Monoclinic Zr2TiMoSe8 from first principles

The starting structure is that of ZrTiSe4 (P2/m), with 1/2 of the Ti replaced by Mo in one ordered arrangement.

How was it computed?
We optimised the atoms and lattice with plane-wave r2SCAN+rVV10 in our DFT code, keeping the symmetry. We then ran the hybrid HSE06 (our DFT code) and LDA (VASP) on the result. For comparison we relaxed it with rVV10 (our DFT code).

Computing times, on virtual CPUs of a shared AMD EPYC server
Method | k-points | One run
r2SCAN+rVV10 (our DFT code) | 5×5×5 | 68 s on 2 CPUs
r2SCAN+rVV10 (VASP) | 5×5×5 | not given
rVV10 (our DFT code) | 5×5×5 | 1.9 min on 1 CPU
LDA (VASP) | 5×5×5 | not given
OFR2 (VASP) | 5×5×5 | not given
r2SCAN (our DFT code) | 5×5×5 | 67 s on 2 CPUs
HSE06 (our DFT code) | 5×5×5 | 75 s on 8 CPUs
One run is the wall time to compute the 12-atom cell from scratch, at fixed geometry with those k-points, plus any analysis of its bands, orbitals and charges, which differs between methods.

HSE06 tends to make a metal's bands too wide and its moments too large, so a GGA is often nearer to measurement. The density of states is a broadened average over interpolated bands, and can be 20% or more from the value at the Fermi level itself.

Where are the atoms?
The crystal is monoclinic (C2/m). Its primitive cell in POSCAR format:
Zr2TiMoSe8
1.0
6.2536 -3.6096 -0.0103
6.2536 3.6096 -0.0103
-6.2402 0 6.1503
Ti Se Zr Mo
1 8 2 1
Direct
0.5 0.5 0
0.9709 0.9709 0.264
0.5458 0.0453 0.7455
0.9547 0.4542 0.2545
0.0291 0.0291 0.736
0.47 0.47 0.261
0.0453 0.5458 0.7455
0.4542 0.9547 0.2545
0.53 0.53 0.739
0 0.5 0
0.5 0 0
0 0 0

What does the calculation predict?
Formation energy (eV/atom): r2SCAN+rVV10 gives −1.174, rVV10 gives −0.971
Volume per atom (Å³): r2SCAN+rVV10 gives 23.10, rVV10 gives 23.65
Bulk modulus (GPa): rVV10 gives 39
Density of states within 0.4 eV of E_F (states/eV per atom): r2SCAN+rVV10 gives 0.48, HSE06 gives 0.39, rVV10 gives 0.55, LDA gives 0.54
Shear modulus (GPa): rVV10 gives 24
Highest phonon at Γ (cm⁻¹): rVV10 gives 265

It has no band gap in r2SCAN+rVV10, and the states at the Fermi level are mainly Mo d and Se p. It has none in HSE06 either.

What is known of its stability?
At 0 K, rVV10 finds no imaginary vibration at the zone centre.